Relaxed structures: Ni3N

Biaxial strain was applied to Ni3N in the (10-10) plane. Positive strain is tensile. The atoms and the rest of the lattice relaxed, so that the only stress is the imposed one.

Ni3N (P6322), relaxed in BEEF-vdW (VASP):
{"group": "P6_322", "cell": {"a": 4.647, "c": 4.323}, "sites": [["N", "2c", "1/3", "2/3", 0.25], ["Ni", "6g", 0, 0.3296, 0]]}

Ni3N (P6322), -1.2% biaxial strain in the (10-10) plane, relaxed in r2SCAN (our DFT code):
{"group": "C222_1", "cell": {"a": 4.518, "b": 8.027, "c": 4.189}, "sites": [["N", "4b", 0, 0.3341, 0.75], ["Ni", "4a", 0.1721, 0.5, 0], ["Ni", "8c", 0.1633, 0.1645, 0.9984]]}

Ni3N (P6322), -1.2% biaxial strain in the (10-10) plane, relaxed in PBEsol (our DFT code):
{"group": "C222_1", "cell": {"a": 4.492, "b": 7.983, "c": 4.187}, "sites": [["N", "4b", 0, 0.3342, 0.75], ["Ni", "4a", 0.172, 0.5, 0], ["Ni", "8c", 0.1632, 0.1645, 0.9984]]}

Ni3N (P6322), -1.2% biaxial strain in the (10-10) plane, relaxed in BEEF-vdW (VASP):
{"group": "C222_1", "cell": {"a": 4.591, "b": 8.154, "c": 4.271}, "sites": [["N", "4b", 0, 0.3342, 0.75], ["Ni", "4a", 0.1718, 0.5, 0], ["Ni", "8c", 0.1635, 0.1647, 0.9984]]}

Ni3N (P6322), -1.2% biaxial strain in the (10-10) plane, relaxed in r2SCAN+rVV10 (our DFT code):
{"group": "C222_1", "cell": {"a": 4.504, "b": 8.002, "c": 4.175}, "sites": [["N", "4b", 0, 0.3341, 0.75], ["Ni", "4a", 0.1729, 0.5, 0], ["Ni", "8c", 0.1629, 0.164, 0.9984]]}

Ni3N (P6322), +1.2% biaxial strain in the (10-10) plane, relaxed in r2SCAN (our DFT code):
{"group": "C222_1", "cell": {"a": 4.628, "b": 7.821, "c": 4.291}, "sites": [["N", "4b", 0, 0.3326, 0.75], ["Ni", "4a", 0.1697, 0.5, 0], ["Ni", "8c", 0.1659, 0.1649, 0.0018]]}

Ni3N (P6322), +1.2% biaxial strain in the (10-10) plane, relaxed in PBEsol (our DFT code):
{"group": "C222_1", "cell": {"a": 4.601, "b": 7.776, "c": 4.289}, "sites": [["N", "4b", 0, 0.3325, 0.75], ["Ni", "4a", 0.1698, 0.5, 0], ["Ni", "8c", 0.166, 0.1648, 0.0017]]}

Ni3N (P6322), +1.2% biaxial strain in the (10-10) plane, relaxed in BEEF-vdW (VASP):
{"group": "C222_1", "cell": {"a": 4.702, "b": 7.95, "c": 4.375}, "sites": [["N", "4b", 0, 0.3325, 0.75], ["Ni", "4a", 0.1691, 0.5, 0], ["Ni", "8c", 0.1662, 0.1651, 0.0017]]}

Ni3N (P6322), +1.2% biaxial strain in the (10-10) plane, relaxed in r2SCAN+rVV10 (our DFT code):
{"group": "C222_1", "cell": {"a": 4.613, "b": 7.796, "c": 4.276}, "sites": [["N", "4b", 0, 0.3326, 0.75], ["Ni", "4a", 0.1709, 0.5, 0], ["Ni", "8c", 0.1654, 0.1644, 0.0018]]}

Ni3N (P6322), +2.4% biaxial strain in the (10-10) plane, relaxed in r2SCAN (our DFT code):
{"group": "C222_1", "cell": {"a": 4.683, "b": 7.728, "c": 4.342}, "sites": [["N", "4b", 0, 0.3318, 0.75], ["Ni", "4a", 0.1685, 0.5, 0], ["Ni", "8c", 0.1673, 0.1653, 0.0037]]}

Ni3N (P6322), +2.4% biaxial strain in the (10-10) plane, relaxed in PBEsol (our DFT code):
{"group": "C222_1", "cell": {"a": 4.656, "b": 7.684, "c": 4.34}, "sites": [["N", "4b", 0, 0.3317, 0.75], ["Ni", "4a", 0.1686, 0.5, 0], ["Ni", "8c", 0.1675, 0.1652, 0.0035]]}

Ni3N (P6322), +2.4% biaxial strain in the (10-10) plane, relaxed in BEEF-vdW (VASP):
{"group": "C222_1", "cell": {"a": 4.758, "b": 7.86, "c": 4.426}, "sites": [["N", "4b", 0, 0.3317, 0.75], ["Ni", "4a", 0.1675, 0.5, 0], ["Ni", "8c", 0.1678, 0.1656, 0.0035]]}

Ni3N (P6322), +2.4% biaxial strain in the (10-10) plane, relaxed in r2SCAN+rVV10 (our DFT code):
{"group": "C222_1", "cell": {"a": 4.668, "b": 7.703, "c": 4.327}, "sites": [["N", "4b", 0, 0.3319, 0.75], ["Ni", "4a", 0.1698, 0.5, 0], ["Ni", "8c", 0.1668, 0.1649, 0.0038]]}

Ni3N (P6322), +2.4% biaxial strain in the (10-10) plane, relaxed in HSE06 (our DFT code):
{"group": "C222_1", "cell": {"a": 4.681, "b": 7.739, "c": 4.332}, "sites": [["N", "4b", 0, 0.3317, 0.75], ["Ni", "4a", 0.1611, 0.5, 0], ["Ni", "8c", 0.1709, 0.1681, 0.0027]]}

Ni3N (P6322), +2.4% biaxial strain in the (10-10) plane, other dimensions held, relaxed in r2SCAN (our DFT code):
{"group": "C222_1", "cell": {"a": 4.683, "b": 7.921, "c": 4.342}, "sites": [["N", "4b", 0, 0.3325, 0.75], ["Ni", "4a", 0.1655, 0.5, 0], ["Ni", "8c", 0.1678, 0.1666, 0.0016]]}

Ni3N (P6322), +2.4% biaxial strain in the (10-10) plane, other dimensions held, relaxed in PBEsol (our DFT code):
{"group": "C222_1", "cell": {"a": 4.656, "b": 7.875, "c": 4.34}, "sites": [["N", "4b", 0, 0.3324, 0.75], ["Ni", "4a", 0.1658, 0.5, 0], ["Ni", "8c", 0.1678, 0.1665, 0.0016]]}

Ni3N (P6322), +2.4% biaxial strain in the (10-10) plane, other dimensions held, relaxed in BEEF-vdW (VASP):
{"group": "C222_1", "cell": {"a": 4.758, "b": 8.048, "c": 4.426}, "sites": [["N", "4b", 0, 0.3324, 0.75], ["Ni", "4a", 0.1647, 0.5, 0], ["Ni", "8c", 0.1682, 0.1669, 0.0016]]}

Ni3N (P6322), +2.4% biaxial strain in the (10-10) plane, other dimensions held, relaxed in r2SCAN+rVV10 (our DFT code):
{"group": "C222_1", "cell": {"a": 4.668, "b": 7.895, "c": 4.327}, "sites": [["N", "4b", 0, 0.3325, 0.75], ["Ni", "4a", 0.1669, 0.5, 0], ["Ni", "8c", 0.1671, 0.166, 0.0017]]}
